Relaxed structures: InSb

Shear strain was applied to InSb between [1-100] and [0001]. The strain is the decrease of the right angle between them, in hundredths of a radian. Only the atoms relaxed in the strained cells.

InSb (P63mc), relaxed in rev-vdW-DF2 (CP2K):
{"group": "P6_3mc", "cell": {"a": 4.683, "c": 7.724}, "sites": [["In", "2b", "1/3", "2/3", 0.0001], ["Sb", "2b", "1/3", "2/3", 0.3736]]}

InSb (P63mc), +1.8% shear strain between [1-100] and [0001], relaxed in r2SCAN (our DFT code):
{"group": "Cm", "cell": {"a": 8.008, "b": 4.623, "c": 7.611, "beta": 91.03}, "sites": [["In", "2a", 0.1674, 0.5, 0.9999], ["In", "2a", 0.3341, 0, 0.4999], ["Sb", "2a", 0.1659, 0.5, 0.3738], ["Sb", "2a", 0.3326, 0, 0.8738]]}

InSb (P63mc), +1.8% shear strain between [1-100] and [0001], relaxed in PBEsol (our DFT code):
{"group": "Cm", "cell": {"a": 7.964, "b": 4.598, "c": 7.566, "beta": 91.03}, "sites": [["In", "2a", 0.1676, 0.5, 0.9998], ["In", "2a", 0.334, 0, 0.4998], ["Sb", "2a", 0.1658, 0.5, 0.3739], ["Sb", "2a", 0.3326, 0, 0.8739]]}

InSb (P63mc), +1.8% shear strain between [1-100] and [0001], relaxed in r2SCAN+SOC (our DFT code):
{"group": "Cm", "cell": {"a": 8.007, "b": 4.623, "c": 7.615, "beta": 91.03}, "sites": [["In", "2a", 0.1674, 0.5, 0], ["In", "2a", 0.3341, 0, 0.5], ["Sb", "2a", 0.166, 0.5, 0.3737], ["Sb", "2a", 0.3325, 0, 0.8737]]}

InSb (P63mc), +1.8% shear strain between [1-100] and [0001], relaxed in rev-vdW-DF2 (CP2K):
{"group": "Cm", "cell": {"a": 8.112, "b": 4.683, "c": 7.724, "beta": 91.03}, "sites": [["In", "2a", 0.167, 0.5, 0.0001], ["In", "2a", 0.3345, 0, 0.5001], ["Sb", "2a", 0.1663, 0.5, 0.3736], ["Sb", "2a", 0.3321, 0, 0.8736]]}

InSb (P63mc), +3.6% shear strain between [1-100] and [0001], relaxed in r2SCAN (our DFT code):
{"group": "Cm", "cell": {"a": 8.009, "b": 4.623, "c": 7.612, "beta": 92.06}, "sites": [["In", "2a", 0.1681, 0.5, 0.9999], ["In", "2a", 0.3349, 0, 0.4999], ["Sb", "2a", 0.1653, 0.5, 0.3738], ["Sb", "2a", 0.3316, 0, 0.8738]]}

InSb (P63mc), +3.6% shear strain between [1-100] and [0001], relaxed in PBEsol (our DFT code):
{"group": "Cm", "cell": {"a": 7.965, "b": 4.598, "c": 7.567, "beta": 92.06}, "sites": [["In", "2a", 0.1683, 0.5, 0.9998], ["In", "2a", 0.3348, 0, 0.4999], ["Sb", "2a", 0.1652, 0.5, 0.3738], ["Sb", "2a", 0.3317, 0, 0.8739]]}

InSb (P63mc), +3.6% shear strain between [1-100] and [0001], relaxed in r2SCAN+SOC (our DFT code):
{"group": "Cm", "cell": {"a": 8.008, "b": 4.623, "c": 7.616, "beta": 92.06}, "sites": [["In", "2a", 0.168, 0.5, 0], ["In", "2a", 0.335, 0, 0.5], ["Sb", "2a", 0.1654, 0.5, 0.3737], ["Sb", "2a", 0.3316, 0, 0.8737]]}

InSb (P63mc), +3.6% shear strain between [1-100] and [0001], relaxed in rev-vdW-DF2 (CP2K):
{"group": "Cm", "cell": {"a": 8.113, "b": 4.683, "c": 7.725, "beta": 92.06}, "sites": [["In", "2a", 0.1675, 0.5, 0.0001], ["In", "2a", 0.3355, 0, 0.5002], ["Sb", "2a", 0.1659, 0.5, 0.3736], ["Sb", "2a", 0.3311, 0, 0.8736]]}

InSb (P63mc), +5.4% shear strain between [1-100] and [0001], relaxed in r2SCAN (our DFT code):
{"group": "Cm", "cell": {"a": 8.01, "b": 4.623, "c": 7.613, "beta": 93.09}, "sites": [["In", "2a", 0.1686, 0.5, 0.9999], ["In", "2a", 0.3359, 0, 0.5], ["Sb", "2a", 0.1649, 0.5, 0.3738], ["Sb", "2a", 0.3305, 0, 0.8737]]}

InSb (P63mc), +5.4% shear strain between [1-100] and [0001], relaxed in PBEsol (our DFT code):
{"group": "Cm", "cell": {"a": 7.966, "b": 4.598, "c": 7.568, "beta": 93.09}, "sites": [["In", "2a", 0.1688, 0.5, 0.9999], ["In", "2a", 0.3359, 0, 0.4999], ["Sb", "2a", 0.1648, 0.5, 0.3738], ["Sb", "2a", 0.3305, 0, 0.8738]]}

InSb (P63mc), +5.4% shear strain between [1-100] and [0001], relaxed in r2SCAN+SOC (our DFT code):
{"group": "Cm", "cell": {"a": 8.009, "b": 4.623, "c": 7.617, "beta": 93.09}, "sites": [["In", "2a", 0.1685, 0.5, 0], ["In", "2a", 0.336, 0, 0.5001], ["Sb", "2a", 0.165, 0.5, 0.3737], ["Sb", "2a", 0.3305, 0, 0.8736]]}

InSb (P63mc), +5.4% shear strain between [1-100] and [0001], relaxed in rev-vdW-DF2 (CP2K):
{"group": "Cm", "cell": {"a": 8.114, "b": 4.683, "c": 7.727, "beta": 93.09}, "sites": [["In", "2a", 0.168, 0.5, 0.0001], ["In", "2a", 0.3366, 0, 0.5002], ["Sb", "2a", 0.1655, 0.5, 0.3736], ["Sb", "2a", 0.3299, 0, 0.8735]]}
